Relaxed structures: C3Si2

In C3Si2, one Si atom in 28 (site 2 of 4) was replaced by B or As. All runs used one cell of 70 atoms, in which the atoms and the lattice relaxed.

As substituting for Si (site 2 of 4) in C3Si2 (R3m), 1 in 28, relaxed in PBEsol:
{"group": "R3", "cell": {"a": 7.907, "c": 37.636}, "sites": [["As", "3a", 0, 0, 0.8363], ["C", "3a", 0, 0, 0.0218], ["C", "3a", 0, 0, 0.1902], ["C", "3a", 0, 0, 0.2308], ["C", "3a", 0, 0, 0.4229], ["C", "3a", 0, 0, 0.5782], ["C", "3a", 0, 0, 0.9794], ["C", "9b", 0.0475, 0.8102, 0.8976], ["C", "9b", 0.0476, 0.8095, 0.646], ["C", "9b", 0.0477, 0.8095, 0.6885], ["C", "9b", 0.0477, 0.8096, 0.0896], ["C", "9b", 0.0479, 0.8099, 0.2448], ["C", "9b", 0.0487, 0.8057, 0.8571], ["C", "9b", 0.1419, 0.4272, 0.4231], ["C", "9b", 0.1422, 0.4285, 0.1902], ["C", "9b", 0.1427, 0.4287, 0.2308], ["C", "9b", 0.1428, 0.4286, 0.9793], ["C", "9b", 0.1432, 0.4286, 0.0217], ["C", "9b", 0.1433, 0.4291, 0.5781], ["Si", "3a", 0, 0, 0.373], ["Si", "3a", 0, 0, 0.6282], ["Si", "3a", 0, 0, 0.7711], ["Si", "9b", 0.0462, 0.8112, 0.5043], ["Si", "9b", 0.0463, 0.8092, 0.4408], ["Si", "9b", 0.0475, 0.8094, 0.2949], ["Si", "9b", 0.0476, 0.8097, 0.0397], ["Si", "9b", 0.1426, 0.4282, 0.3728], ["Si", "9b", 0.1426, 0.4312, 0.8376], ["Si", "9b", 0.143, 0.4287, 0.6283], ["Si", "9b", 0.1438, 0.4296, 0.7741]]}
